Relaxed structures: CdHg7Te8

In CdHg7Te8, one Te atom in 24 (site 3 of 8) was replaced by Se or Sb. All runs used one cell of 48 atoms, in which the atoms and the lattice relaxed.

CdHg7Te8 (Cm), relaxed in r2SCAN:
{"group": "Cm", "cell": {"a": 8.048, "b": 4.648, "c": 30.477, "beta": 95.05}, "sites": [["Cd", "2a", 0.375, 0, 0.1249], ["Hg", "2a", 0, 0.5, 0.4999], ["Hg", "2a", 0.0001, 0, 0.0003], ["Hg", "2a", 0.125, 0, 0.3748], ["Hg", "2a", 0.1251, 0.5, 0.8753], ["Hg", "2a", 0.25, 0.5, 0.2499], ["Hg", "2a", 0.2501, 0, 0.7502], ["Hg", "2a", 0.3751, 0.5, 0.625], ["Te", "2a", 0.0312, 0.5, 0.5936], ["Te", "2a", 0.0314, 0, 0.0942], ["Te", "2a", 0.1561, 0, 0.4685], ["Te", "2a", 0.1562, 0.5, 0.9689], ["Te", "2a", 0.2812, 0.5, 0.3435], ["Te", "2a", 0.2812, 0, 0.8438], ["Te", "2a", 0.4062, 0.5, 0.7187], ["Te", "2a", 0.4062, 0, 0.2186]]}

CdHg7Te8 (Cm), relaxed in PBEsol:
{"group": "Cm", "cell": {"a": 7.97, "b": 4.603, "c": 30.178, "beta": 95.04}, "sites": [["Cd", "2a", 0.125, 0.5, 0.875], ["Hg", "2a", 0.1249, 0, 0.375], ["Hg", "2a", 0.2499, 0.5, 0.2498], ["Hg", "2a", 0.25, 0, 0.7502], ["Hg", "2a", 0.3749, 0, 0.1247], ["Hg", "2a", 0.375, 0.5, 0.6253], ["Hg", "2a", 0.4998, 0.5, 0.9996], ["Hg", "2a", 0.5, 0, 0.5001], ["Te", "2a", 0.0938, 0, 0.2813], ["Te", "2a", 0.0938, 0.5, 0.7815], ["Te", "2a", 0.2188, 0.5, 0.1562], ["Te", "2a", 0.2189, 0, 0.6566], ["Te", "2a", 0.3437, 0, 0.0311], ["Te", "2a", 0.3439, 0.5, 0.5315], ["Te", "2a", 0.4687, 0.5, 0.9057], ["Te", "2a", 0.4689, 0, 0.4064]]}

CdHg7Te8 (Cm), relaxed in CAM-B3LYP:
{"group": "Cm", "cell": {"a": 8.045, "b": 4.646, "c": 30.445, "beta": 95.05}, "sites": [["Cd", "2a", 0.1251, 0.5, 0.8753], ["Hg", "2a", 0, 0, 0], ["Hg", "2a", 0.125, 0, 0.375], ["Hg", "2a", 0.2499, 0, 0.75], ["Hg", "2a", 0.25, 0.5, 0.2501], ["Hg", "2a", 0.375, 0.5, 0.6251], ["Hg", "2a", 0.375, 0, 0.1251], ["Hg", "2a", 0.5, 0, 0.5001], ["Te", "2a", 0.0937, 0, 0.2811], ["Te", "2a", 0.0938, 0.5, 0.7814], ["Te", "2a", 0.2187, 0.5, 0.1561], ["Te", "2a", 0.2188, 0, 0.6562], ["Te", "2a", 0.3438, 0.5, 0.5312], ["Te", "2a", 0.3438, 0, 0.0311], ["Te", "2a", 0.4687, 0, 0.4061], ["Te", "2a", 0.4687, 0.5, 0.9061]]}

Se substituting for Te (site 3 of 8) in CdHg7Te8 (Cm), 1 in 24, relaxed in r2SCAN:
48
Lattice="6.9538 4.0154 -0.0004 -6.9533 4.0145 0.0007 -2.3202 1.3396 30.2856" pbc="T T T"
Hg -2.316 4.014 0.038
Hg 2.318 4.018 0.04
Hg -0.002 8.029 0.04
Te -2.31 4.01 2.886
Te 2.317 4.026 2.886
Te -0.009 8.025 2.887
Cd -4.636 2.691 3.829
Cd 0.011 2.67 3.829
Cd -2.33 6.685 3.829
Te -4.636 2.699 6.668
Te 0.019 2.666 6.668
Te -2.337 6.681 6.668
Hg -2.318 1.338 7.584
Hg 0 5.353 7.584
Hg -4.635 5.353 7.706
Te -2.319 1.339 10.416
Se -4.636 5.353 10.413
Te 0 5.354 10.416
Hg 2.318 3.914 11.282
Hg -6.866 4.065 11.283
Hg -2.405 4.066 11.282
Te -6.938 4.025 14.139
Te -2.335 4.025 14.139
Te 2.317 3.996 14.138
Hg -0.014 2.685 15.097
Hg -2.304 6.699 15.097
Hg 2.318 6.676 15.096
Te -0.007 2.681 17.942
Te -2.313 6.696 17.942
Te 2.317 6.686 17.942
Hg -2.319 1.339 18.913
Hg -4.636 5.354 18.886
Hg -0.001 5.354 18.913
Te -4.637 5.354 21.735
Te -2.32 1.339 21.753
Te -0.002 5.355 21.753
Hg -6.95 4.019 22.713
Hg -2.323 4.018 22.713
Hg 2.316 4.01 22.712
Te -6.955 4.018 25.553
Te -2.32 4.016 25.553
Te 2.314 4.015 25.552
Hg -4.637 2.677 26.518
Hg -0.002 2.678 26.525
Hg -2.319 6.693 26.518
Te -4.639 2.678 29.356
Te -0.004 2.679 29.364
Te -2.321 6.694 29.356

Se substituting for Te (site 3 of 8) in CdHg7Te8 (Cm), 1 in 24, relaxed in PBEsol:
48
Lattice="6.8861 3.9772 0.0006 -6.8849 3.975 -0.0012 -2.291 1.3227 29.9898" pbc="T T T"
Hg -2.291 3.974 0.039
Hg 2.297 3.979 0.041
Hg 0 7.95 0.04
Te -2.285 3.97 2.857
Te 2.296 3.987 2.859
Te -0.007 7.947 2.858
Cd 0.013 2.643 3.793
Cd -4.589 2.664 3.792
Cd -2.306 6.619 3.792
Te 0.021 2.639 6.602
Te -4.589 2.672 6.602
Te -2.312 6.615 6.602
Hg -2.293 1.324 7.508
Hg 0.003 5.3 7.508
Hg -4.588 5.3 7.63
Te -2.294 1.324 10.312
Se -4.589 5.3 10.307
Te 0.002 5.301 10.312
Hg 2.297 3.876 11.171
Hg -6.797 4.024 11.17
Hg -2.379 4.024 11.171
Te -6.869 3.984 13.998
Te -2.309 3.984 13.998
Te 2.296 3.958 13.999
Hg -0.011 2.657 14.949
Hg -2.28 6.633 14.948
Hg 2.297 6.612 14.949
Te -0.004 2.653 17.766
Te -2.286 6.629 17.765
Te 2.298 6.619 17.766
Hg -2.293 1.323 18.729
Hg -4.587 5.299 18.7
Hg 0.003 5.3 18.729
Te -4.586 5.299 21.52
Te 0.004 5.301 21.54
Te 4.593 5.3 21.541
Hg -6.877 3.977 22.49
Hg -2.295 3.976 22.491
Hg 2.298 3.968 22.491
Te -6.88 3.975 25.302
Te -2.291 3.974 25.303
Te 2.298 3.972 25.304
Hg 0.003 2.649 26.268
Hg -2.289 6.625 26.258
Hg 2.3 6.624 26.259
Te -4.586 2.647 29.069
Te 0.004 2.648 29.079
Te -2.289 6.624 29.069

Se substituting for Te (site 3 of 8) in CdHg7Te8 (Cm), 1 in 24, relaxed in CAM-B3LYP:
48
Lattice="6.953 4.0145 0 -6.9528 4.0142 0 -2.3178 1.3382 30.2446" pbc="T T T"
Hg -2.316 4.014 0.021
Hg 2.317 4.016 0.021
Hg -0.002 8.028 0.021
Te -2.311 4.01 2.869
Te 2.317 4.023 2.869
Te -0.008 8.025 2.869
Cd -4.635 2.69 3.808
Cd 0.011 2.67 3.808
Cd -2.329 6.684 3.808
Te -4.635 2.696 6.657
Te 0.017 2.666 6.657
Te -2.335 6.68 6.657
Hg -2.317 1.338 7.566
Hg 0 5.352 7.566
Hg -4.635 5.352 7.679
Te -2.318 1.338 10.401
Se -4.635 5.352 10.401
Te 0 5.353 10.401
Hg 2.318 3.923 11.289
Hg -6.874 4.06 11.289
Hg -2.396 4.059 11.289
Te -6.942 4.021 14.136
Te -2.329 4.021 14.136
Te 2.318 4.002 14.136
Hg -0.002 2.678 15.086
Hg -2.314 6.692 15.086
Hg 2.318 6.687 15.086
Te -0.004 2.679 17.932
Te -2.314 6.693 17.932
Te 2.318 6.686 17.932
Hg -2.317 1.338 18.887
Hg -4.635 5.352 18.868
Hg 0 5.352 18.887
Te -2.318 1.338 21.731
Te -4.635 5.352 21.72
Te 0 5.353 21.731
Hg -6.95 4.017 22.675
Hg -2.32 4.016 22.675
Hg 2.317 4.011 22.675
Te -6.953 4.015 25.523
Te -2.318 4.014 25.523
Te 2.317 4.014 25.523
Hg -4.635 2.676 26.468
Hg 0 2.676 26.473
Hg -2.318 6.691 26.468
Te -4.636 2.676 29.316
Te -0.001 2.677 29.321
Te -2.318 6.691 29.316

Sb substituting for Te (site 3 of 8) in CdHg7Te8 (Cm), 1 in 24, relaxed in r2SCAN:
48
Lattice="6.9702 4.0248 -0.0126 -6.9697 4.024 0.0251 -2.4052 1.3886 30.2932" pbc="T T T"
Hg -6.963 4.024 0.042
Hg -2.316 4.02 0.03
Hg 2.327 4.019 0.017
Te -6.965 4.029 2.885
Te -2.326 4.026 2.875
Te 2.322 4.018 2.86
Cd -0.002 2.684 3.814
Cd -2.313 6.709 3.814
Cd 2.327 6.698 3.801
Te -0.008 2.688 6.644
Te -2.334 6.717 6.642
Te 2.31 6.712 6.63
Hg -2.337 1.35 7.616
Hg -0.014 5.373 7.616
Hg -4.644 5.364 7.69
Sb -4.664 5.376 10.425
Te 4.619 5.376 10.444
Te -0.022 5.385 10.456
Hg 2.298 3.924 11.295
Hg -6.896 4.097 11.32
Hg -2.411 4.075 11.291
Te -2.357 4.044 14.186
Te 2.267 4.092 14.181
Te -0.087 8.064 14.194
Hg -0.011 2.69 15.11
Hg -4.699 2.763 15.134
Hg -2.419 6.713 15.134
Te -4.71 2.723 17.992
Te -0.06 2.718 17.971
Te -2.39 6.742 17.992
Hg -2.381 1.378 18.912
Hg -4.706 5.4 18.944
Hg -0.06 5.397 18.912
Te -2.39 1.381 21.765
Te -4.715 5.405 21.791
Te -0.067 5.404 21.765
Hg -2.384 4.059 22.72
Hg 2.26 4.065 22.708
Hg -0.067 8.083 22.721
Te -2.396 4.066 25.565
Te 2.251 4.068 25.553
Te -0.074 8.09 25.566
Hg -4.716 2.724 26.523
Hg -0.068 2.722 26.506
Hg -2.393 6.747 26.523
Te -0.077 2.728 29.347
Te -2.402 6.754 29.364
Te 2.243 6.753 29.351

Sb substituting for Te (site 3 of 8) in CdHg7Te8 (Cm), 1 in 24, relaxed in PBEsol:
48
Lattice="6.9033 3.9873 -0.0039 -6.9018 3.9848 0.0079 -2.3263 1.3431 29.9839" pbc="T T T"
Hg -6.898 3.984 0.026
Hg -2.297 3.984 0.023
Hg 2.304 3.983 0.018
Te -6.899 3.99 2.841
Te -2.307 3.989 2.838
Te 2.299 3.981 2.833
Cd -0.006 2.661 3.768
Cd -2.294 6.647 3.768
Cd 2.301 6.636 3.764
Te -4.608 2.66 6.568
Te -0.003 2.659 6.569
Te -2.306 6.647 6.568
Hg -2.306 1.332 7.529
Hg -0.005 5.318 7.529
Hg -4.601 5.314 7.584
Sb -4.607 5.318 10.306
Te -0.008 5.321 10.342
Te 4.593 5.32 10.338
Hg 2.293 3.9 11.181
Hg -6.832 4.035 11.189
Hg -2.376 4.029 11.182
Te -2.296 3.983 14.037
Te 2.284 4.025 14.034
Te -0.041 7.968 14.038
Hg 0.018 2.647 14.962
Hg -4.617 2.704 14.969
Hg -2.349 6.633 14.969
Te -4.62 2.672 17.797
Te -0.015 2.666 17.791
Te -2.322 6.652 17.797
Hg -2.317 1.339 18.718
Hg -4.617 5.323 18.741
Hg -0.016 5.324 18.718
Te -2.321 1.34 21.542
Te -0.019 5.326 21.542
Te -4.622 5.326 21.56
Hg -2.315 3.994 22.485
Hg 2.284 4.001 22.481
Hg -0.02 7.98 22.485
Te -2.323 3.999 25.302
Te 2.279 4.001 25.298
Te -0.022 7.984 25.302
Hg -4.622 2.67 26.247
Hg -0.02 2.669 26.24
Hg -2.322 6.654 26.247
Te -4.626 2.671 29.06
Te -0.023 2.671 29.052
Te -2.325 6.658 29.06
